Crystal record: MgP4O8 (P-1)

MgP4O8 was modelled from MgBi4O8 (P-1) by replacing Bi by P.

r2SCAN: meta-GGA DFT (our DFT code), gave the structure
HSE06: hybrid DFT (our DFT code), relaxed for itself

Computing times, on virtual CPUs of a shared AMD EPYC server
Method | k-points | One run
r2SCAN (our DFT code) | 5×5×5 | 87 s on 1 CPU
r2SCAN+D3(BJ)-ATM (our DFT code) | 5×5×5 | 48 s on 1 CPU
OFR2 (VASP) | 5×5×5 | not given
HSE06 (our DFT code) | 3×3×3 | 44 s on 1 CPU
SCAN0 (VASP) | 3×3×3 | not given
One run is the wall time to compute the 13-atom cell from scratch, at fixed geometry with those k-points, plus any analysis of its bands, orbitals and charges, which differs between methods. Semilocal runs correct the energies, forces and stresses of HSE06 (our DFT code) for a coarse k-mesh, and a single run's time leaves them out.

An atom moved by 0.9 Å as the cell relaxed, so its bonds may not be those that it was built with. The cell's proportions changed by 43% as it relaxed. A machine-learned potential finds that this structure, once disturbed, distorts and gains at least 442 meV per atom. The formation energy's elemental references include orthorhombic P. The HSE06 k-mesh is coarse, which can put its gap about 0.05 eV off.

The crystal is triclinic (P-1). Its primitive cell in extended XYZ format, in Å:
13
Lattice="6.167 0.0457 -0.7124 -1.5459 5.433 0.8822 -3.0045 -2.0191 5.2135" pbc="T T T"
O 2.247 2.597 4.277
O -0.631 0.863 1.106
O -1.259 4.093 2.06
O 2.876 -0.634 3.323
O 1.351 3.047 0.607
O 0.265 0.413 4.776
O 1.838 0.555 0.692
O -0.221 2.904 4.691
Mg -0.773 2.717 0.441
P 0 0 0
P 1.581 -0.987 2.251
P -0.949 1.546 4.342
P 2.566 1.914 1.041

Property | r2SCAN | HSE06
Band gap (eV) | 0.99 | 1.96
Formation energy (eV/atom) | −1.509 | −1.429
Volume per atom (Å³) | 13.24 | 13.47

In r2SCAN the valence edge is mainly O p and P s; the conduction edge is mainly P p and O p. SCAN0 typically makes a semiconductor's gap 0.7 eV too wide. The hybrid SCAN0 in the program VASP disagrees on the band gap, giving 2.79 eV. The machine-learned potential MACE-MPA-0 disagrees on the volume per atom, giving 14.66 Å³.

At 0 K, r2SCAN finds it unstable, with imaginary vibration at the zone centre (down to 486i cm⁻¹).